Relaxed structures: ZrTeS2

In ZrTeS2, every S atom was replaced by O or Se. Each began in the structure of ZrTeS2, and the atoms and the lattice relaxed within its symmetry.

ZrTeSe2 (Pm), relaxed in rev-vdW-DF2 (VASP):
{"group": "Pm", "cell": {"a": 5.588, "b": 3.779, "c": 9.734, "beta": 98.1}, "sites": [["Se", "1a", 0.9318, 0, 0.1811], ["Se", "1b", 0.0492, 0.5, 0.83], ["Se", "1b", 0.6146, 0.5, 0.833], ["Se", "1b", 0.7344, 0.5, 0.4512], ["Te", "1a", 0.2645, 0, 0.5631], ["Te", "1a", 0.4112, 0, 0.1455], ["Zr", "1a", 0.7893, 0, 0.6666], ["Zr", "1b", 0.2049, 0.5, 0.3295]]}

ZrTeSe2 (Pm), held on the lattice of ZrTeS2, relaxed in r2SCAN+D3(BJ) (VASP):
{"group": "Pm", "cell": {"a": 5.481, "b": 3.758, "c": 9.407, "beta": 97.34}, "sites": [["Se", "1a", 0.9345, 0, 0.1743], ["Se", "1b", 0.0444, 0.5, 0.837], ["Se", "1b", 0.6133, 0.5, 0.8415], ["Se", "1b", 0.7356, 0.5, 0.4501], ["Te", "1a", 0.2644, 0, 0.5632], ["Te", "1a", 0.4136, 0, 0.1375], ["Zr", "1a", 0.7879, 0, 0.6695], ["Zr", "1b", 0.2063, 0.5, 0.3269]]}

ZrTeSe2 (Pm), held on the lattice of ZrTeS2, relaxed in rev-vdW-DF2 (VASP):
{"group": "Pm", "cell": {"a": 5.447, "b": 3.687, "c": 9.449, "beta": 98.94}, "sites": [["Se", "1a", 0.9153, 0, 0.1713], ["Se", "1b", 0.0795, 0.5, 0.838], ["Se", "1b", 0.6033, 0.5, 0.8422], ["Se", "1b", 0.7323, 0.5, 0.4495], ["Te", "1a", 0.2656, 0, 0.5648], ["Te", "1a", 0.4086, 0, 0.1331], ["Zr", "1a", 0.7956, 0, 0.6783], ["Zr", "1b", 0.1998, 0.5, 0.3228]]}
